Relaxed structures: GdVO3

Films of GdVO3 with (100) faces were cut to different thicknesses. Each has the bulk's composition, and bare surfaces. The in-plane lattice was held at the bulk's, and all atoms relaxed.

The (100) surface of GdVO3 (Pnma), 5.6 Å film, spin-polarized, not the ground state, relaxed in PBEsol:
20
Lattice="7.5851 0 0 0 5.2686 0 0 0 18.03" pbc="T T F"
O 3.938 3.62 6.679
O 7.439 3.62 6.679
Gd 1.896 2.756 7.248
O 5.689 0.414 7.501
V 3.876 5.15 7.725
V 7.501 5.15 7.725
Gd 5.689 2.695 7.838
O 1.896 4.854 7.887
O 0.359 1.677 8.599
O 3.433 1.677 8.599
O 4.152 4.311 9.431
O 7.226 4.311 9.431
O 5.689 2.22 10.143
Gd 1.896 0.06 10.192
V 0.084 2.515 10.305
V 3.709 2.515 10.305
O 1.896 3.049 10.529
Gd 5.689 0.122 10.782
O 0.146 0.985 11.351
O 3.647 0.985 11.351

The (100) surface of GdVO3 (Pnma), 8.4 Å film, spin-polarized, not the ground state, relaxed in PBEsol:
30
Lattice="7.5851 0 0 0 5.2686 0 0 0 20.8187" pbc="T T F"
O 3.948 3.449 6.72
O 7.43 3.449 6.72
Gd 1.896 2.639 7.348
O 5.689 0.342 7.371
V 3.886 5.071 7.645
V 7.492 5.071 7.645
O 1.896 4.867 7.669
Gd 5.689 2.573 7.883
O 0.389 1.551 8.737
O 3.404 1.551 8.737
O 4.166 4.253 9.349
O 7.211 4.253 9.349
Gd 1.896 0.132 9.987
O 5.689 2.098 10.235
V 0 2.634 10.409
V 3.793 2.634 10.409
O 1.896 3.17 10.584
Gd 5.689 5.137 10.832
O 0.374 1.016 11.47
O 3.419 1.016 11.47
O 4.181 3.718 12.081
O 7.196 3.718 12.081
Gd 1.896 2.695 12.936
O 5.689 0.402 13.149
V 0.093 0.197 13.174
V 3.699 0.197 13.174
O 1.896 4.927 13.448
Gd 5.689 2.629 13.471
O 0.155 1.819 14.098
O 3.638 1.819 14.098

The (100) surface of GdVO3 (Pnma), 11.2 Å film, spin-polarized, not the ground state, relaxed in PBEsol:
40
Lattice="7.5851 0 0 0 5.2686 0 0 0 23.6075" pbc="T T F"
O 3.934 3.499 6.726
O 7.443 3.499 6.726
O 5.689 0.376 7.369
Gd 1.896 2.702 7.38
O 1.896 4.932 7.679
V 3.88 5.126 7.659
V 7.497 5.126 7.659
Gd 5.689 2.621 7.838
O 0.384 1.588 8.743
O 3.409 1.588 8.743
O 4.16 4.323 9.369
O 7.217 4.323 9.369
Gd 1.896 0.18 10.019
O 5.689 2.138 10.149
V 3.814 2.663 10.384
V 7.563 2.663 10.384
O 1.896 3.2 10.502
Gd 5.689 5.236 10.83
O 0.387 1.085 11.533
O 3.406 1.085 11.533
O 4.179 3.719 12.074
O 7.198 3.719 12.074
Gd 1.896 2.602 12.778
O 5.689 0.565 13.106
V 0.022 0.028 13.223
V 3.771 0.028 13.223
O 1.896 4.772 13.458
Gd 5.689 2.814 13.588
O 0.368 1.689 14.238
O 3.425 1.689 14.238
O 4.176 4.223 14.864
O 7.201 4.223 14.864
Gd 1.896 5.255 15.769
O 5.689 2.298 15.929
V 0.088 2.492 15.949
V 3.705 2.492 15.949
Gd 5.689 0.068 16.227
O 1.896 3.011 16.238
O 0.142 0.865 16.882
O 3.651 0.865 16.882
